Relaxed structures: Hf3ZrO8

The amount of Bi in Hf3ZrO8 was varied, by putting it in place of one Hf atom (site 1 of 2) in cells of 48 and 24 atoms. In each cell the atoms and the lattice relaxed.

Bi substituting for Hf (site 1 of 2) in Hf3ZrO8 (P-4m2), 8.33% Bi, spin-polarized, relaxed in PBEsol (VASP):
{"group": "Imm2", "cell": {"a": 7.156, "b": 7.157, "c": 20.714}, "sites": [["Bi", "2b", 0, 0.5, 0.6256], ["Hf", "2a", 0, 0, 0.1226], ["Hf", "2a", 0, 0, 0.3746], ["Hf", "2a", 0, 0, 0.628], ["Hf", "2a", 0, 0, 0.8746], ["Hf", "2b", 0, 0.5, 0.1255], ["Hf", "2b", 0, 0.5, 0.3748], ["Hf", "2b", 0, 0.5, 0.8743], ["Hf", "8e", 0.2475, 0.251, 0.2511], ["O", "4c", 0.2361, 0, 0.1795], ["O", "4c", 0.2392, 0.5, 0.05], ["O", "4c", 0.241, 0, 0.0488], ["O", "4c", 0.2469, 0.5, 0.3004], ["O", "4c", 0.2476, 0.5, 0.8009], ["O", "4c", 0.2484, 0, 0.4244], ["O", "4c", 0.2489, 0, 0.9238], ["O", "4c", 0.249, 0, 0.6749], ["O", "4d", 0, 0.2361, 0.5714], ["O", "4d", 0, 0.2417, 0.7022], ["O", "4d", 0, 0.2484, 0.3246], ["O", "4d", 0, 0.2489, 0.8253], ["O", "4d", 0, 0.2492, 0.076], ["O", "4d", 0, 0.2525, 0.4481], ["O", "4d", 0, 0.2531, 0.9485], ["O", "4d", 0, 0.2607, 0.201], ["Zr", "8e", 0.2489, 0.2524, 0.9989]]}

Bi substituting for Hf (site 1 of 2) in Hf3ZrO8 (P-4m2), 16.7% Bi, spin-polarized, relaxed in PBEsol (VASP):
24
Lattice="-3.5944 3.5926 0 -3.5944 -3.5926 0 3.5944 0 10.4008" pbc="T T T"
Zr -1.797 -1.796 0.041
Zr -1.797 1.796 0.041
O -3.594 -1.763 1.088
O -3.594 1.763 1.088
O -5.411 0 1.584
O -1.778 0 1.584
Hf -3.594 0 2.582
Hf 0 0 2.634
O -3.594 -1.779 3.636
O -3.594 1.779 3.636
O -5.422 0 4.134
O -1.767 0 4.134
Hf -1.797 -1.796 5.159
Hf -1.797 1.796 5.159
O 0 -1.765 6.189
O 0 1.765 6.189
O -1.907 0 6.668
O 1.907 0 6.668
Hf -3.594 0 7.79
Bi 0 0 7.791
O 0 -1.909 8.913
O 0 1.909 8.913
O -1.763 0 9.392
O 1.763 0 9.392
